Relaxed structures: GaAl2N2P

The amount of C in GaAl2N2P was varied, by putting it in place of one N atom (site 1 of 4) in cells of 48 and 12 atoms. In each cell the atoms and the lattice relaxed.

GaAl2N2P (P3m1), relaxed in r2SCAN (our DFT code):
{"group": "P3m1", "cell": {"a": 3.355, "c": 16.638}, "sites": [["Al", "1b", "1/3", "2/3", 0.0006], ["Al", "1b", "1/3", "2/3", 0.3541], ["Al", "1b", "1/3", "2/3", 0.65], ["Al", "1c", "2/3", "1/3", 0.7934], ["Ga", "1c", "2/3", "1/3", 0.2059], ["Ga", "1c", "2/3", "1/3", 0.5022], ["N", "1b", "1/3", "2/3", 0.4681], ["N", "1b", "1/3", "2/3", 0.7635], ["N", "1c", "2/3", "1/3", 0.3242], ["N", "1c", "2/3", "1/3", 0.6204], ["P", "1b", "1/3", "2/3", 0.1418], ["P", "1c", "2/3", "1/3", 0.9358]]}

GaAl2N2P (P3m1), relaxed in PBEsol (our DFT code):
{"group": "P3m1", "cell": {"a": 3.346, "c": 16.68}, "sites": [["Al", "1b", "1/3", "2/3", 0.0012], ["Al", "1b", "1/3", "2/3", 0.3545], ["Al", "1b", "1/3", "2/3", 0.6494], ["Al", "1c", "2/3", "1/3", 0.7922], ["Ga", "1c", "2/3", "1/3", 0.2069], ["Ga", "1c", "2/3", "1/3", 0.5023], ["N", "1b", "1/3", "2/3", 0.4686], ["N", "1b", "1/3", "2/3", 0.7632], ["N", "1c", "2/3", "1/3", 0.3246], ["N", "1c", "2/3", "1/3", 0.6206], ["P", "1b", "1/3", "2/3", 0.1417], ["P", "1c", "2/3", "1/3", 0.9347]]}

GaAl2N2P (P3m1), relaxed in MS2 (VASP):
{"group": "P3m1", "cell": {"a": 3.345, "c": 16.6}, "sites": [["Al", "1b", "1/3", "2/3", 0.0009], ["Al", "1b", "1/3", "2/3", 0.354], ["Al", "1b", "1/3", "2/3", 0.6498], ["Al", "1c", "2/3", "1/3", 0.7934], ["Ga", "1c", "2/3", "1/3", 0.206], ["Ga", "1c", "2/3", "1/3", 0.5025], ["N", "1b", "1/3", "2/3", 0.468], ["N", "1b", "1/3", "2/3", 0.7635], ["N", "1c", "2/3", "1/3", 0.3239], ["N", "1c", "2/3", "1/3", 0.6203], ["P", "1b", "1/3", "2/3", 0.1419], ["P", "1c", "2/3", "1/3", 0.9359]]}

GaAl2N2P (P3m1), relaxed in HSE06 (our DFT code):
{"group": "P3m1", "cell": {"a": 3.353, "c": 16.616}, "sites": [["Al", "1b", "1/3", "2/3", 0.0003], ["Al", "1b", "1/3", "2/3", 0.3543], ["Al", "1b", "1/3", "2/3", 0.65], ["Al", "1c", "2/3", "1/3", 0.7934], ["Ga", "1c", "2/3", "1/3", 0.2062], ["Ga", "1c", "2/3", "1/3", 0.5021], ["N", "1b", "1/3", "2/3", 0.4683], ["N", "1b", "1/3", "2/3", 0.7634], ["N", "1c", "2/3", "1/3", 0.3246], ["N", "1c", "2/3", "1/3", 0.6201], ["P", "1b", "1/3", "2/3", 0.1417], ["P", "1c", "2/3", "1/3", 0.9357]]}

C substituting for N (site 1 of 4) in GaAl2N2P (P3m1), 6.25% C, relaxed in r2SCAN (our DFT code):
{"group": "P3m1", "cell": {"a": 6.681, "c": 16.708}, "sites": [["Al", "1a", 0, 0, 0.7913], ["Al", "1b", "1/3", "2/3", 0.0025], ["Al", "1b", "1/3", "2/3", 0.3546], ["Al", "1b", "1/3", "2/3", 0.6494], ["Al", "3d", 0.0001, 0.5001, 0.7905], ["Al", "3d", 0.3317, 0.1658, 0.3557], ["Al", "3d", 0.3321, 0.1661, 0.6486], ["Al", "3d", 0.3355, 0.1677, 0.0005], ["C", "1a", 0, 0, 0.3256], ["Ga", "1a", 0, 0, 0.2101], ["Ga", "1a", 0, 0, 0.4999], ["Ga", "3d", 0.5003, 0.0007, 0.5031], ["Ga", "3d", 0.5018, 0.0036, 0.2082], ["N", "1a", 0, 0, 0.6198], ["N", "1b", "1/3", "2/3", 0.4687], ["N", "1b", "1/3", "2/3", 0.7628], ["N", "3d", 0.0009, 0.5004, 0.6214], ["N", "3d", 0.333, 0.1665, 0.7626], ["N", "3d", 0.3372, 0.1686, 0.4706], ["N", "3d", 0.5007, 0.0014, 0.3246], ["P", "1a", 0, 0, 0.9344], ["P", "1b", "1/3", "2/3", 0.1433], ["P", "3d", 0.0021, 0.5011, 0.9337], ["P", "3d", 0.3313, 0.1656, 0.1398]]}

C substituting for N (site 1 of 4) in GaAl2N2P (P3m1), 6.25% C, relaxed in PBEsol (our DFT code):
{"group": "P3m1", "cell": {"a": 6.67, "c": 16.73}, "sites": [["Al", "1a", 0, 0, 0.7908], ["Al", "1b", "1/3", "2/3", 0.0035], ["Al", "1b", "1/3", "2/3", 0.3545], ["Al", "1b", "1/3", "2/3", 0.6491], ["Al", "3d", 0.0002, 0.5001, 0.7898], ["Al", "3d", 0.3319, 0.166, 0.3558], ["Al", "3d", 0.3321, 0.166, 0.6483], ["Al", "3d", 0.3362, 0.1681, 0.0006], ["C", "1a", 0, 0, 0.3258], ["Ga", "1a", 0, 0, 0.2105], ["Ga", "1a", 0, 0, 0.5], ["Ga", "3d", 0.5002, 0.0005, 0.5032], ["Ga", "3d", 0.5024, 0.0047, 0.2089], ["N", "1a", 0, 0, 0.6198], ["N", "1b", "1/3", "2/3", 0.469], ["N", "1b", "1/3", "2/3", 0.7627], ["N", "3d", 0.0009, 0.5004, 0.6214], ["N", "3d", 0.333, 0.1665, 0.7624], ["N", "3d", 0.337, 0.1685, 0.471], ["N", "3d", 0.5008, 0.0017, 0.3251], ["P", "1a", 0, 0, 0.9338], ["P", "1b", "1/3", "2/3", 0.1441], ["P", "3d", 0.0032, 0.5016, 0.9328], ["P", "3d", 0.3308, 0.1654, 0.1396]]}

C substituting for N (site 1 of 4) in GaAl2N2P (P3m1), 6.25% C, relaxed in HSE06 (our DFT code):
{"group": "P3m1", "cell": {"a": 6.672, "c": 16.709}, "sites": [["Al", "1a", 0, 0, 0.7907], ["Al", "1b", "1/3", "2/3", 0.0024], ["Al", "1b", "1/3", "2/3", 0.3552], ["Al", "1b", "1/3", "2/3", 0.6493], ["Al", "3d", 0.0001, 0.5001, 0.7898], ["Al", "3d", 0.3317, 0.1658, 0.3562], ["Al", "3d", 0.3321, 0.166, 0.6485], ["Al", "3d", 0.3357, 0.1678, 0.0002], ["C", "1a", 0, 0, 0.326], ["Ga", "1a", 0, 0, 0.2103], ["Ga", "1a", 0, 0, 0.4999], ["Ga", "3d", 0.5003, 0.0006, 0.5031], ["Ga", "3d", 0.5019, 0.0037, 0.2089], ["N", "1a", 0, 0, 0.6198], ["N", "1b", "1/3", "2/3", 0.4691], ["N", "1b", "1/3", "2/3", 0.7625], ["N", "3d", 0.0009, 0.5004, 0.6213], ["N", "3d", 0.333, 0.1665, 0.7623], ["N", "3d", 0.3371, 0.1686, 0.471], ["N", "3d", 0.5007, 0.0014, 0.3251], ["P", "1a", 0, 0, 0.9339], ["P", "1b", "1/3", "2/3", 0.1431], ["P", "3d", 0.0023, 0.5012, 0.9331], ["P", "3d", 0.3315, 0.1657, 0.1395]]}

C substituting for N (site 1 of 4) in GaAl2N2P (P3m1), 25% C, relaxed in r2SCAN (our DFT code):
12
Lattice="3.3312 0 0 -1.6656 2.8849 0 0 0 16.8844" pbc="T T T"
P 0 1.923 2.318
Ga 1.666 0.962 3.61
C 1.666 0.962 5.508
Al 0 1.923 6.069
N 0 1.923 8.03
Ga 1.666 0.962 8.505
N 1.666 0.962 10.523
Al 0 1.923 10.923
N 0 1.923 12.845
Al 1.666 0.962 13.239
P 1.666 0.962 15.689
Al 0 1.923 16.879

C substituting for N (site 1 of 4) in GaAl2N2P (P3m1), 25% C, relaxed in PBEsol (our DFT code):
12
Lattice="3.324 0 0 -1.662 2.8786 0 0 0 16.8948" pbc="T T T"
Al 0 1.919 0.004
P 0 1.919 2.326
Ga 1.662 0.96 3.631
C 1.662 0.96 5.526
Al 0 1.919 6.073
N 0 1.919 8.044
Ga 1.662 0.96 8.507
N 1.662 0.96 10.53
Al 0 1.919 10.917
N 0 1.919 12.846
Al 1.662 0.96 13.228
P 1.662 0.96 15.68

C substituting for N (site 1 of 4) in GaAl2N2P (P3m1), 25% C, relaxed in MS2 (VASP):
12
Lattice="3.3225 0 0 -1.6612 2.8774 0 0 0 16.8555" pbc="T T T"
P 0 1.918 2.319
Ga 1.661 0.959 3.623
C 1.661 0.959 5.515
Al 0 1.918 6.061
N 0 1.918 8.014
Ga 1.661 0.959 8.483
N 1.661 0.959 10.492
Al 0 1.918 10.892
N 0 1.918 12.815
Al 1.661 0.959 13.215
P 1.661 0.959 15.661
Al 0 1.918 16.852

C substituting for N (site 1 of 4) in GaAl2N2P (P3m1), 25% C, relaxed in HSE06 (our DFT code):
12
Lattice="3.3262 0 0 -1.6631 2.8806 0 0 0 16.8804" pbc="T T T"
P 0 1.92 2.31
Ga 1.663 0.96 3.635
C 1.663 0.96 5.528
Al 0 1.92 6.08
N 0 1.92 8.045
Ga 1.663 0.96 8.502
N 1.663 0.96 10.524
Al 0 1.92 10.911
N 0 1.92 12.833
Al 1.663 0.96 13.209
P 1.663 0.96 15.67
Al 0 1.92 16.866
